Relaxed structures: TiTaW

One point defect at a time was put into TiTaW: Ti vacancy; W-on-Ta antisite. The perfect cell has 36 atoms. Its lattice was held, and the atoms relaxed.

A neutral Ti vacancy in TiTaW (Imma), 36-atom cell, relaxed in PBEsol:
35
Lattice="7.3632 0 5.1479 -7.3632 0 5.1479 3.6816 -7.9015 -2.574" pbc="T T T"
Ta 0.881 -6.603 -0.007
Ti 3.678 -5.254 0.007
Ta 0.958 -1.344 0.087
W 5.509 -6.546 1.311
W 1.841 -3.951 1.287
Ta 2.723 -6.558 2.487
Ta -2.782 -4.002 2.55
Ti -0.042 -5.275 2.55
Ti 7.311 -5.202 2.604
Ta 4.642 -3.874 2.585
Ti 0.004 -2.648 2.567
Ta 2.801 -1.298 2.581
Ti 0 0 2.574
W -1.862 -6.572 3.848
W 5.617 -1.145 3.841
W 5.427 -6.757 3.881
W 1.862 -3.969 3.853
W 9.182 -3.932 3.869
W -1.82 -1.329 3.874
Ti 3.568 -5.527 5.142
Ta 6.403 -4.028 5.136
Ti 3.733 -2.699 5.118
Ta 0.987 -1.342 5.062
Ti -3.682 0 5.148
Ti 3.682 0 5.148
Ta 0.819 -6.507 5.163
Ta -0.9 -3.899 5.172
Ti -3.64 -2.626 5.172
W 5.413 -6.778 6.413
W 1.841 -3.951 6.435
W 5.536 -1.355 6.411
W -1.731 -1.123 6.457
Ti 0.114 -2.375 7.727
Ta 2.863 -1.394 7.707
Ta 2.695 -6.559 7.808

A neutral W-on-Ta antisite in TiTaW (Imma), 36-atom cell, relaxed in PBEsol:
36
Lattice="7.3632 0 5.1479 -7.3632 0 5.1479 3.6816 -7.9015 -2.574" pbc="T T T"
Ta 0.92 -6.583 0
Ti 3.688 -5.261 -0.012
Ta 0.92 -1.318 0
W -1.843 -6.575 1.289
W 5.521 -6.584 1.285
W 1.839 -3.951 1.285
W -1.843 -1.326 1.289
Ta 2.761 -6.58 2.573
Ti -0.013 -5.258 2.574
Ti 7.368 -5.265 2.574
W -2.766 -3.951 2.575
Ta 4.604 -3.951 2.574
Ti -0.013 -2.643 2.574
Ta 2.761 -1.322 2.573
Ti -0.004 0 2.571
W -1.844 -6.577 3.859
W 5.522 -6.582 3.863
W -5.514 -3.951 3.86
W 1.839 -3.951 3.863
W -1.844 -1.324 3.859
W 5.522 -1.32 3.863
Ta 0.918 -6.579 5.148
Ta -0.924 -3.951 5.139
Ti -3.676 -2.64 5.136
Ta 0.918 -1.323 5.148
Ti -3.685 0 5.145
Ti 3.681 -7.899 5.151
Ti 3.689 -5.26 5.16
Ta 6.44 -3.951 5.157
Ti 3.689 -2.641 5.16
Ti 3.681 -0.003 5.151
W 1.85 -3.951 6.436
W -1.842 -1.318 6.433
Ta 2.767 -6.578 7.723
Ti 0.005 -2.636 7.722
Ta 2.767 -1.323 7.723
